Trigonal HfSn3Te8 from first principles

HfSn3Te8 was built from HfSn3S8 (R-3m; itself made from SnS2 by substitution) by replacing S by Te.

The geometry is from PBE (VASP, 520 eV cutoff) under symmetry constraints. Single-point runs followed with r2SCAN (VASP). Values from the machine-learned potential MACE-MPA-0 follow a separate relaxation.

Computing times, on virtual CPUs of a shared server
Method | k-points | Work | Runs | Total CPU time
PBE (VASP) | 5×5×5 | 5 cells of 12 atoms, relaxed | 37 | 2 h
r2SCAN (VASP) | 5×5×5 | 2 cells of 12 atoms, fixed geometry | 9 | 32 min
MACE-MPA-0 | n/a | 5 cells of 12 atoms, relaxed, some with phonons and elastic constants | 64 | 0.4 min
This crystal was computed as one of a series. A total includes any relaxation, mostly from another method's geometry, and further runs for band edges, spin states, other properties or references, whose cells and meshes can differ.

The density of states is a broadened average over interpolated bands, and can be 20% or more from the value at the Fermi level itself.

The crystal is trigonal (R-3m). Its primitive cell in extended XYZ format, in Å:
12
Lattice="2.3917 6.7781 -4.1425 -4.7833 6.7781 0 2.3917 6.7781 4.1425" pbc="T T T"
Te 0 15.389 0
Te 2.43 11.728 0
Te -1.215 11.728 -2.104
Te -1.215 11.728 2.104
Te 0 4.945 0
Te -2.43 8.607 0
Te 1.215 8.607 2.104
Te 1.215 8.607 -2.104
Sn 2.392 6.778 0
Sn -1.196 6.778 -2.071
Sn -1.196 6.778 2.071
Hf 0 10.167 0

Method | Formation energy (eV/atom) | Volume per atom (Å³) | Bulk modulus (GPa) | Density of states within 0.4 eV of E_F (states/eV per atom)
PBE | −0.245 | 33.58 | n/a | 0.64
MACE-MPA-0 | −0.323 | 34.78 | 22 | n/a
r2SCAN | n/a | n/a | n/a | 0.56

It has no band gap in PBE, and the states at the Fermi level are mainly Te p.

At 0 K, MACE-MPA-0 finds no imaginary vibration at the zone centre.